Relaxed structures from a DFT study of Ti on Al's site in AlN (P63mc)

They can include metastable forms and reference structures, such as a clean host or a free molecule. Learned potentials proposed many of the starting structures, and made any amorphous part.

A periodic cell (Al31N32Ti, charge +1), relaxed in HSE06:
64
Lattice="7.7677 2.6908 -4.9791 -1.5535 8.0724 -4.9791 7.7677 2.6908 4.9791" pbc="T T T"
N 7.767 9.866 -8.05
N 4.658 9.867 -8.05
Al 3.106 8.964 -7.461
Al 6.213 8.97 -7.46
N 4.662 6.278 -5.562
N 7.768 6.307 -5.567
N 3.113 8.966 -5.561
N 6.213 8.975 -5.562
N 9.321 8.975 -5.563
N 10.869 11.657 -5.562
Al 4.624 4.496 -4.963
Ti 7.766 4.484 -5.007
Al 3.106 7.175 -4.97
Al 6.186 7.2 -4.963
Al 9.347 7.201 -4.962
Al 4.661 9.866 -4.973
Al 7.767 9.864 -4.972
Al 10.874 9.866 -4.97
Al 12.419 12.521 -4.962
N 1.553 4.487 -3.072
N 4.657 4.485 -3.071
N 7.765 4.486 -3.085
N 10.874 4.484 -3.071
N 3.106 7.176 -3.073
N 6.211 7.178 -3.071
N 9.319 7.176 -3.071
N 12.423 7.177 -3.073
N 4.658 9.865 -3.073
N 7.767 9.864 -3.071
N 10.873 9.867 -3.071
N 13.977 9.87 -3.072
Al 3.103 3.586 -2.483
Al 6.187 3.574 -2.47
Al 9.344 3.573 -2.469
Al 1.558 6.279 -2.482
Al 4.655 6.28 -2.479
Al 7.765 6.308 -2.47
Al 10.873 6.278 -2.481
Al 3.108 8.964 -2.482
Al 6.213 8.973 -2.482
Al 9.324 8.972 -2.482
Al 12.424 8.97 -2.485
N 1.579 0.882 -0.588
N 3.106 3.587 -0.582
N 6.215 3.59 -0.579
N 9.317 3.589 -0.578
N 4.658 6.279 -0.582
N 7.765 6.276 -0.579
N 10.869 6.275 -0.583
N 13.956 6.263 -0.588
N 6.213 8.969 -0.582
N 9.325 8.964 -0.583
Al 3.142 1.805 0.016
Al 4.658 4.491 0.005
Al 7.766 4.485 0.012
Al 10.874 4.485 0.007
Al 6.206 7.173 0.006
Al 9.321 7.174 0.006
Al 7.775 9.83 0.016
N 7.765 4.486 1.932
N 10.875 4.485 1.908
Al 6.197 3.58 2.461
Al 9.334 3.58 2.461
Al 7.766 6.296 2.461

A periodic cell (Al31N32Ti, net moment 1 μB), relaxed in HSE06:
64
Lattice="7.7677 2.6908 -4.9791 -1.5535 8.0724 -4.9791 7.7677 2.6908 4.9791" pbc="T T T"
N 4.656 9.867 -8.045
N 7.771 9.865 -8.047
Al 3.108 8.968 -7.455
Al 6.213 8.974 -7.462
N 4.673 6.272 -5.558
N 7.778 6.391 -5.599
N 3.128 8.968 -5.558
N 6.211 8.991 -5.566
N 9.336 8.982 -5.561
N 10.87 11.64 -5.56
Ti 7.742 4.479 -5.078
Al 0.021 7.163 -4.968
Al 3.113 7.175 -4.977
Al 6.211 7.207 -4.971
Al 9.331 7.2 -4.965
Al 4.664 9.869 -4.97
Al 7.774 9.861 -4.976
Al 10.877 9.863 -4.967
Al 12.409 12.53 -4.962
N 1.56 4.49 -3.082
N 4.651 4.485 -3.067
N 10.875 4.482 -3.063
N 3.105 7.176 -3.08
N 6.209 7.181 -3.071
N 9.316 7.173 -3.066
N 12.416 7.183 -3.079
N 4.658 9.86 -3.075
N 7.768 9.856 -3.081
N 10.871 9.866 -3.067
N 13.969 9.874 -3.083
N 7.753 4.481 -3.016
Al -0.002 3.625 -2.502
Al 3.102 3.585 -2.478
Al 6.205 3.588 -2.465
Al 9.312 3.587 -2.475
Al 1.56 6.279 -2.48
Al 4.657 6.281 -2.487
Al 7.757 6.275 -2.476
Al 10.869 6.277 -2.482
Al 3.108 8.962 -2.478
Al 6.215 8.973 -2.481
Al 9.321 8.965 -2.478
Al 12.427 8.971 -2.481
N 1.659 0.848 -0.619
N 3.105 3.587 -0.578
N 6.206 3.59 -0.561
N 9.324 3.586 -0.564
N 13.879 6.22 -0.603
N 4.662 6.281 -0.587
N 7.761 6.282 -0.567
N 10.851 6.271 -0.586
N 6.215 8.978 -0.58
N 9.334 8.956 -0.582
Al 3.134 1.79 0.015
Al 4.653 4.491 0.004
Al 7.766 4.484 0.015
Al 10.881 4.482 0.002
Al 6.209 7.182 0.002
Al 9.317 7.172 0.005
Al 12.385 7.17 0.014
N 10.885 4.489 1.897
N 7.763 4.486 1.956
Al 6.182 3.573 2.478
Al 9.351 3.572 2.481

A periodic cell (Al31N32Ti, charge -1, net moment 2 μB), relaxed in HSE06:
64
Lattice="7.7677 2.6908 -4.9791 -1.5535 8.0724 -4.9791 7.7677 2.6908 4.9791" pbc="T T T"
N 4.656 9.868 -8.045
N 7.774 9.859 -8.037
Al 3.111 8.973 -7.451
Al 6.211 8.978 -7.457
N 7.759 6.499 -5.616
N 3.146 8.969 -5.557
N 6.203 9.006 -5.564
N 9.349 8.99 -5.558
N 10.87 11.624 -5.559
N 4.667 6.274 -5.548
Ti 7.77 4.483 -5.203
Al 0.033 7.154 -4.96
Al 3.108 7.175 -4.974
Al 6.208 7.22 -4.96
Al 9.317 7.204 -4.964
Al 4.668 9.88 -4.972
Al 7.776 9.859 -4.982
Al 10.878 9.864 -4.956
Al 12.399 12.545 -4.963
N 1.563 4.49 -3.084
N 4.648 4.487 -3.058
N 10.884 4.482 -3.059
N 3.106 7.175 -3.077
N 6.207 7.184 -3.058
N 9.316 7.178 -3.067
N 12.404 7.189 -3.088
N 7.77 9.845 -3.09
N 4.66 9.854 -3.083
N 10.872 9.867 -3.055
N 13.957 9.879 -3.087
N 7.767 4.484 -2.985
Al -0.007 3.637 -2.482
Al 3.099 3.582 -2.477
Al 6.23 3.602 -2.486
Al 9.302 3.599 -2.48
Al 1.56 6.276 -2.473
Al 4.659 6.279 -2.483
Al 7.763 6.255 -2.485
Al 10.864 6.276 -2.478
Al 3.112 8.964 -2.474
Al 6.214 8.978 -2.476
Al 9.32 8.962 -2.471
Al 12.429 8.968 -2.469
N 1.75 0.782 -0.641
N 3.098 3.58 -0.576
N 6.198 3.596 -0.561
N 9.328 3.583 -0.558
N 13.787 6.174 -0.638
N 4.655 6.281 -0.584
N 7.751 6.287 -0.56
N 10.836 6.269 -0.586
N 9.342 8.935 -0.577
N 6.215 8.981 -0.575
Al 3.141 1.775 0.018
Al 4.647 4.489 0.002
Al 7.765 4.485 0.017
Al 10.885 4.481 -0.003
Al 6.203 7.185 0.003
Al 9.311 7.161 0.007
Al 12.387 7.156 0.018
N 10.893 4.492 1.889
N 7.765 4.486 1.972
Al 6.168 3.569 2.497
Al 9.364 3.562 2.492

A periodic cell (Al31N32Ti, charge -3, net moment 4 μB), relaxed in HSE06:
64
Lattice="7.7677 2.6908 -4.9791 -1.5535 8.0724 -4.9791 7.7677 2.6908 4.9791" pbc="T T T"
N 4.633 9.848 -7.999
N 7.803 9.807 -7.978
Al 3.076 8.977 -7.416
Al 6.208 8.975 -7.443
N 7.699 6.426 -5.66
N 6.185 8.995 -5.555
N 4.617 6.303 -5.549
N 9.364 8.923 -5.525
N 3.096 8.987 -5.518
N 10.936 11.645 -5.525
Al 6.198 7.189 -4.99
Al 7.792 9.825 -5.006
Al 4.636 9.866 -4.952
Al 9.279 7.045 -4.935
Al -0.078 7.25 -4.932
Al 3.061 7.201 -4.949
Al 10.878 9.864 -4.948
Al 12.52 12.658 -4.935
Ti 7.939 4.385 -4.794
N 1.567 4.471 -3.071
N 4.657 4.487 -3.082
N 6.21 7.176 -3.082
N 12.395 7.207 -3.084
N 7.763 9.828 -3.13
N 4.679 9.86 -3.071
N 13.937 9.879 -3.084
N 10.943 4.482 -2.998
N 3.115 7.17 -3.045
N 9.323 7.208 -3.02
N 10.853 9.878 -3.043
N 7.723 4.511 -2.625
Al 3.111 3.578 -2.49
Al 9.318 3.589 -2.509
Al 4.673 6.271 -2.482
Al 10.866 6.28 -2.464
Al 6.224 8.97 -2.49
Al 12.405 8.982 -2.465
Al 6.195 3.569 -2.44
Al 1.576 6.238 -2.432
Al 7.774 6.304 -2.439
Al 3.153 8.968 -2.432
Al 9.298 8.992 -2.437
N 1.791 0.759 -0.814
N 13.819 6.263 -0.681
N 3.136 3.607 -0.613
N 9.382 3.552 -0.558
N 4.662 6.277 -0.584
N 10.837 6.289 -0.576
N 6.211 8.934 -0.613
N 6.158 3.567 -0.527
N 7.757 6.337 -0.527
N 9.3 8.969 -0.54
Al 7.772 4.481 -0.133
Al 3.003 1.823 0.047
Al 4.64 4.491 0.013
Al 10.922 4.483 -0.027
Al 6.197 7.189 0.014
Al 9.308 7.195 0.027
Al 12.408 7.181 -0.011
N 7.762 4.487 1.834
N 10.905 4.507 1.849
Al 9.34 3.577 2.383
Al 6.204 3.604 2.473
Al 7.748 6.278 2.473

A periodic cell (Al31N32Ti, charge -2, net moment 3 μB), relaxed in HSE06:
64
Lattice="7.7677 2.6908 -4.9791 -1.5535 8.0724 -4.9791 7.7677 2.6908 4.9791" pbc="T T T"
N 7.773 9.846 -8.034
N 4.644 9.866 -8.042
Al 6.199 8.978 -7.456
Al 3.094 8.98 -7.431
N 7.678 6.583 -5.68
N 4.634 6.292 -5.555
N 6.165 9.032 -5.566
N 10.883 11.626 -5.555
N 3.101 8.993 -5.538
N 9.35 8.95 -5.548
Ti 7.93 4.575 -5.085
Al 9.299 7.068 -4.961
Al 3.079 7.195 -4.973
Al 6.167 7.242 -4.971
Al 7.777 9.832 -4.995
Al 4.628 9.893 -4.956
Al 10.869 9.852 -4.96
Al 12.413 12.562 -4.966
N 1.567 4.485 -3.097
N 4.655 4.49 -3.081
N 3.103 7.17 -3.071
N 6.202 7.184 -3.064
N 12.415 7.193 -3.072
N 7.765 9.834 -3.112
N 4.663 9.862 -3.065
N 10.866 9.876 -3.056
N 13.945 9.884 -3.106
N 10.898 4.474 -3.033
N 9.325 7.188 -3.043
N 7.744 4.465 -2.877
Al -0.013 3.635 -2.503
Al 3.109 3.586 -2.49
Al 6.207 3.59 -2.462
Al 9.308 3.597 -2.484
Al 1.56 6.258 -2.456
Al 4.659 6.273 -2.489
Al 7.773 6.254 -2.494
Al 10.867 6.272 -2.48
Al 3.116 8.96 -2.472
Al 6.219 8.976 -2.48
Al 9.315 8.966 -2.477
Al 12.421 8.978 -2.472
N 1.772 0.674 -0.703
N 3.169 3.623 -0.619
N 9.343 3.567 -0.557
N 13.855 6.209 -0.618
N 4.66 6.287 -0.59
N 7.759 6.29 -0.56
N 10.863 6.262 -0.585
N 9.348 8.913 -0.582
N 6.21 8.965 -0.582
N 6.199 3.6 -0.544
Al 3.004 1.83 0.024
Al 4.664 4.503 0.012
Al 7.776 4.479 -0.008
Al 10.893 4.472 -0.009
Al 6.202 7.181 -0.006
Al 9.329 7.15 -0.001
Al 12.422 7.168 0.001
Al 7.801 9.802 0.015
N 7.772 4.49 1.941
N 10.892 4.493 1.877
Al 6.199 3.586 2.518
Al 9.358 3.556 2.468

A periodic cell (Al31N32Ti, charge +1), relaxed in DD-RSH-CAM:
64
Lattice="7.7677 2.6908 -4.9791 -1.5535 8.0724 -4.9791 7.7677 2.6908 4.9791" pbc="T T T"
N 7.767 9.866 -8.05
N 4.658 9.867 -8.05
Al 3.105 8.964 -7.46
Al 6.213 8.97 -7.461
N 4.662 6.278 -5.561
N 7.768 6.303 -5.567
N 3.112 8.966 -5.561
N 6.213 8.975 -5.562
N 9.321 8.974 -5.562
N 10.869 11.658 -5.562
Al 4.624 4.496 -4.963
Ti 7.766 4.484 -5.005
Al 3.105 7.175 -4.97
Al 6.186 7.2 -4.963
Al 9.347 7.201 -4.962
Al 4.661 9.866 -4.973
Al 7.767 9.864 -4.972
Al 10.874 9.866 -4.97
Al 12.419 12.521 -4.962
N 1.552 4.487 -3.073
N 4.656 4.485 -3.071
N 7.764 4.486 -3.087
N 10.874 4.484 -3.071
N 3.106 7.176 -3.073
N 6.21 7.179 -3.071
N 9.319 7.176 -3.071
N 12.423 7.176 -3.073
N 4.658 9.865 -3.073
N 7.767 9.865 -3.072
N 10.873 9.867 -3.071
N 13.977 9.869 -3.072
Al 3.102 3.586 -2.482
Al 6.186 3.574 -2.47
Al 9.345 3.573 -2.469
Al 1.559 6.279 -2.482
Al 4.655 6.28 -2.479
Al 7.765 6.309 -2.47
Al 10.873 6.279 -2.481
Al 3.108 8.964 -2.481
Al 6.213 8.974 -2.482
Al 9.324 8.972 -2.482
Al 12.425 8.97 -2.485
N 1.575 0.884 -0.587
N 3.106 3.588 -0.582
N 6.215 3.59 -0.58
N 9.317 3.589 -0.579
N 4.658 6.279 -0.582
N 7.766 6.277 -0.58
N 10.869 6.275 -0.583
N 13.959 6.265 -0.587
N 6.213 8.969 -0.582
N 9.325 8.965 -0.583
Al 3.142 1.805 0.016
Al 4.659 4.491 0.006
Al 7.766 4.485 0.011
Al 10.874 4.485 0.007
Al 6.207 7.172 0.006
Al 9.322 7.174 0.006
Al 7.775 9.83 0.016
N 7.765 4.486 1.931
N 10.875 4.485 1.908
Al 6.198 3.58 2.461
Al 9.334 3.58 2.461
Al 7.766 6.296 2.46

A periodic cell (Al31N32Ti, net moment 1 μB), relaxed in DD-RSH-CAM:
64
Lattice="7.7677 2.6908 -4.9791 -1.5535 8.0724 -4.9791 7.7677 2.6908 4.9791" pbc="T T T"
N 4.657 9.867 -8.046
N 7.771 9.866 -8.047
Al 3.109 8.968 -7.456
Al 6.213 8.974 -7.462
N 4.674 6.271 -5.559
N 7.777 6.393 -5.599
N 3.128 8.967 -5.559
N 6.211 8.994 -5.566
N 9.336 8.983 -5.562
N 10.869 11.638 -5.561
Ti 7.744 4.482 -5.068
Al 0.023 7.16 -4.97
Al 3.115 7.174 -4.978
Al 6.211 7.21 -4.973
Al 9.329 7.201 -4.967
Al 4.663 9.869 -4.971
Al 7.774 9.861 -4.975
Al 10.877 9.863 -4.968
Al 12.406 12.53 -4.964
N 1.561 4.491 -3.082
N 4.652 4.486 -3.069
N 10.875 4.481 -3.066
N 3.105 7.176 -3.081
N 6.21 7.18 -3.072
N 9.316 7.174 -3.068
N 12.415 7.183 -3.08
N 4.658 9.858 -3.077
N 7.769 9.855 -3.081
N 10.871 9.866 -3.068
N 13.969 9.875 -3.083
N 7.755 4.482 -3.006
Al -0.001 3.628 -2.501
Al 3.103 3.586 -2.48
Al 6.205 3.589 -2.463
Al 9.314 3.587 -2.47
Al 1.56 6.279 -2.48
Al 4.657 6.281 -2.488
Al 7.759 6.278 -2.471
Al 10.869 6.276 -2.483
Al 3.107 8.962 -2.479
Al 6.214 8.972 -2.482
Al 9.322 8.965 -2.478
Al 12.426 8.971 -2.482
N 1.66 0.845 -0.621
N 3.104 3.586 -0.579
N 6.205 3.59 -0.559
N 9.324 3.586 -0.56
N 13.88 6.219 -0.604
N 4.662 6.281 -0.588
N 7.76 6.282 -0.563
N 10.85 6.27 -0.588
N 6.214 8.978 -0.58
N 9.336 8.954 -0.582
Al 3.134 1.788 0.012
Al 4.651 4.491 0.004
Al 7.765 4.484 0.018
Al 10.882 4.482 0.002
Al 6.208 7.182 0.003
Al 9.317 7.172 0.005
Al 12.385 7.166 0.012
N 10.886 4.489 1.896
N 7.763 4.486 1.961
Al 6.179 3.57 2.478
Al 9.354 3.571 2.481

A periodic cell (Al31N32Ti, charge -1, net moment 2 μB), relaxed in DD-RSH-CAM:
64
Lattice="7.7677 2.6908 -4.9791 -1.5535 8.0724 -4.9791 7.7677 2.6908 4.9791" pbc="T T T"
N 4.656 9.872 -8.05
N 7.775 9.86 -8.043
Al 3.113 8.973 -7.455
Al 6.209 8.98 -7.463
N 4.668 6.274 -5.559
N 7.762 6.51 -5.627
N 3.152 8.965 -5.562
N 6.202 9.011 -5.569
N 9.345 8.998 -5.564
N 10.861 11.625 -5.563
Ti 7.768 4.483 -5.112
Al 0.039 7.153 -4.972
Al 3.112 7.171 -4.98
Al 6.212 7.221 -4.973
Al 9.316 7.212 -4.973
Al 4.666 9.877 -4.967
Al 7.773 9.862 -4.978
Al 10.878 9.864 -4.964
Al 12.395 12.542 -4.973
N 1.564 4.491 -3.081
N 4.649 4.483 -3.065
N 10.882 4.481 -3.063
N 3.108 7.175 -3.083
N 6.207 7.185 -3.066
N 9.314 7.175 -3.07
N 12.404 7.186 -3.086
N 7.77 9.846 -3.089
N 4.659 9.852 -3.081
N 10.872 9.867 -3.062
N 13.96 9.881 -3.087
N 7.766 4.486 -2.92
Al -0.006 3.634 -2.482
Al 3.101 3.582 -2.478
Al 6.222 3.599 -2.469
Al 9.308 3.594 -2.468
Al 1.563 6.279 -2.479
Al 4.66 6.277 -2.492
Al 7.76 6.266 -2.47
Al 10.863 6.276 -2.484
Al 3.111 8.96 -2.478
Al 6.216 8.977 -2.479
Al 9.32 8.961 -2.477
Al 12.429 8.968 -2.479
N 1.759 0.778 -0.649
N 3.098 3.581 -0.578
N 9.327 3.583 -0.551
N 13.777 6.166 -0.647
N 4.657 6.28 -0.592
N 7.754 6.293 -0.55
N 10.832 6.266 -0.589
N 9.346 8.931 -0.584
N 6.215 8.978 -0.579
N 6.194 3.592 -0.549
Al 3.145 1.77 0.008
Al 4.645 4.49 0.006
Al 7.762 4.488 0.016
Al 10.88 4.48 0.002
Al 6.201 7.184 0.005
Al 9.315 7.164 0.012
Al 12.386 7.155 0.006
N 10.894 4.492 1.891
N 7.765 4.485 1.971
Al 6.17 3.568 2.498
Al 9.363 3.563 2.494

A periodic cell (Al31N32Ti, charge -2, net moment 3 μB), relaxed in DD-RSH-CAM:
64
Lattice="7.7677 2.6908 -4.9791 -1.5535 8.0724 -4.9791 7.7677 2.6908 4.9791" pbc="T T T"
N 4.645 9.867 -8.044
N 7.773 9.854 -8.041
Al 6.202 8.98 -7.46
Al 3.093 8.981 -7.431
N 7.686 6.564 -5.697
N 4.638 6.291 -5.56
N 6.169 9.03 -5.569
N 10.882 11.624 -5.555
N 3.104 8.989 -5.539
N 9.349 8.953 -5.55
Ti 7.919 4.574 -5.004
Al 9.298 7.06 -4.957
Al 3.084 7.194 -4.973
Al 6.179 7.237 -4.987
Al 7.779 9.832 -4.993
Al 4.629 9.887 -4.955
Al 10.869 9.851 -4.964
Al 12.41 12.563 -4.972
N 1.567 4.487 -3.099
N 4.658 4.49 -3.086
N 3.104 7.169 -3.071
N 6.208 7.18 -3.073
N 12.412 7.191 -3.075
N 7.765 9.833 -3.113
N 4.666 9.858 -3.066
N 10.868 9.876 -3.058
N 13.943 9.886 -3.109
N 10.903 4.475 -3.024
N 9.326 7.194 -3.034
N 7.741 4.463 -2.827
Al 3.112 3.589 -2.497
Al 6.201 3.585 -2.451
Al 9.315 3.599 -2.469
Al 1.559 6.259 -2.458
Al 4.661 6.273 -2.494
Al 7.779 6.259 -2.48
Al 10.866 6.273 -2.475
Al 3.119 8.959 -2.471
Al 6.221 8.972 -2.485
Al 9.317 8.97 -2.477
Al 12.42 8.977 -2.476
N 1.76 0.691 -0.717
N 3.167 3.622 -0.631
N 13.848 6.204 -0.628
N 4.662 6.285 -0.594
N 7.758 6.296 -0.552
N 10.859 6.263 -0.581
N 9.348 8.92 -0.581
N 6.211 8.965 -0.586
N 6.191 3.594 -0.538
N 9.345 3.566 -0.55
Al 2.998 1.832 0.027
Al 4.657 4.499 0.01
Al 7.771 4.479 -0.02
Al 10.894 4.472 -0.006
Al 6.199 7.184 -0.005
Al 9.328 7.158 0.001
Al 12.422 7.165 -0.006
Al 7.802 9.816 0.001
N 7.771 4.49 1.928
N 10.892 4.494 1.877
Al 6.201 3.585 2.515
Al 9.353 3.556 2.459
Al 7.751 6.324 2.462

A periodic cell (Al31N32Ti, charge -3, net moment 4 μB), relaxed in DD-RSH-CAM:
64
Lattice="7.7677 2.6908 -4.9791 -1.5535 8.0724 -4.9791 7.7677 2.6908 4.9791" pbc="T T T"
N 7.805 9.811 -7.977
N 4.631 9.851 -7.997
Al 3.077 8.978 -7.417
Al 6.208 8.979 -7.444
N 7.701 6.436 -5.66
N 4.619 6.302 -5.551
N 6.186 8.998 -5.556
N 9.364 8.925 -5.525
N 3.099 8.986 -5.519
N 10.934 11.644 -5.525
Al 3.062 7.2 -4.951
Al 6.199 7.193 -4.992
Al 7.793 9.827 -5.005
Al 4.637 9.866 -4.951
Al 9.283 7.044 -4.936
Al -0.079 7.247 -4.935
Al 10.878 9.864 -4.949
Al 12.522 12.655 -4.936
Ti 7.934 4.388 -4.813
N 1.568 4.474 -3.072
N 4.659 4.488 -3.084
N 6.21 7.175 -3.083
N 12.392 7.206 -3.085
N 7.763 9.827 -3.13
N 4.677 9.858 -3.072
N 13.936 9.881 -3.085
N 10.941 4.478 -2.998
N 3.116 7.169 -3.047
N 9.319 7.207 -3.018
N 10.853 9.878 -3.045
N 7.718 4.513 -2.628
Al 3.112 3.579 -2.493
Al 9.314 3.591 -2.504
Al 4.673 6.27 -2.483
Al 10.863 6.278 -2.465
Al 6.223 8.968 -2.493
Al 12.404 8.982 -2.466
Al 6.193 3.57 -2.432
Al 1.577 6.241 -2.431
Al 7.772 6.304 -2.432
Al 3.151 8.966 -2.431
Al 9.298 8.99 -2.438
N 1.801 0.753 -0.813
N 13.811 6.257 -0.681
N 3.14 3.61 -0.617
N 9.378 3.554 -0.556
N 4.663 6.276 -0.584
N 10.835 6.287 -0.577
N 6.211 8.928 -0.617
N 6.16 3.568 -0.524
N 7.757 6.334 -0.524
N 9.302 8.966 -0.54
Al 7.772 4.481 -0.123
Al 3.005 1.826 0.044
Al 4.642 4.491 0.014
Al 10.921 4.481 -0.025
Al 6.199 7.188 0.014
Al 9.309 7.195 0.028
Al 12.405 7.179 -0.013
N 7.762 4.487 1.845
N 10.905 4.507 1.849
Al 9.344 3.574 2.389
Al 6.2 3.602 2.475
Al 7.748 6.283 2.475

A periodic cell (Al31N32Ti, charge -3, net moment 2 μB), relaxed in DD-RSH-CAM:
64
Lattice="7.7677 2.6908 -4.9791 -1.5535 8.0724 -4.9791 7.7677 2.6908 4.9791" pbc="T T T"
N 4.641 9.858 -7.999
N 7.795 9.735 -7.9
Al 3.066 8.984 -7.421
Al 6.2 8.952 -7.419
N 7.732 6.397 -5.604
N 4.631 6.295 -5.533
N 9.379 8.931 -5.517
N 3.07 8.982 -5.512
N 6.161 8.974 -5.541
N 10.937 11.628 -5.517
Al 7.779 9.831 -5.061
Al 4.654 4.486 -4.962
Al 6.209 7.179 -4.963
Ti 8.08 4.303 -4.906
Al 9.303 7.097 -4.931
Al 3.07 7.196 -4.94
Al -0.05 7.315 -4.877
Al 4.623 9.863 -4.941
Al 10.886 9.859 -4.93
Al 12.487 12.611 -4.931
N 7.767 9.814 -3.18
N 1.565 4.457 -3.058
N 4.637 4.487 -3.059
N 6.2 7.194 -3.059
N 12.407 7.212 -3.066
N 4.69 9.87 -3.058
N 13.939 9.865 -3.066
N 3.116 7.169 -3.036
N 9.318 7.195 -3.02
N 10.858 9.876 -3.028
N 11.003 4.525 -2.921
N 7.668 4.541 -2.772
Al 9.307 3.595 -2.663
Al -0.02 3.589 -2.477
Al 3.101 3.556 -2.476
Al 4.671 6.272 -2.464
Al 6.238 8.989 -2.476
Al 6.178 3.584 -2.434
Al 1.583 6.225 -2.417
Al 7.752 6.311 -2.434
Al 10.881 6.298 -2.44
Al 3.168 8.969 -2.417
Al 9.287 8.997 -2.443
Al 12.409 8.98 -2.449
N 1.714 0.803 -0.986
N 3.122 3.583 -0.583
N 9.346 3.573 -0.582
N 13.86 6.249 -0.624
N 4.67 6.273 -0.564
N 10.843 6.321 -0.562
N 6.225 8.957 -0.583
N 6.161 3.566 -0.539
N 7.759 6.334 -0.539
N 9.291 8.994 -0.533
Al 7.757 4.49 -0.116
Al 10.91 4.491 -0.082
Al 4.637 4.479 0.028
Al 6.207 7.197 0.028
Al 9.305 7.208 0.038
Al 2.961 1.766 0.102
N 7.726 4.508 1.814
N 10.919 4.511 1.799
Al 9.328 3.583 2.23
Al 6.203 3.603 2.502
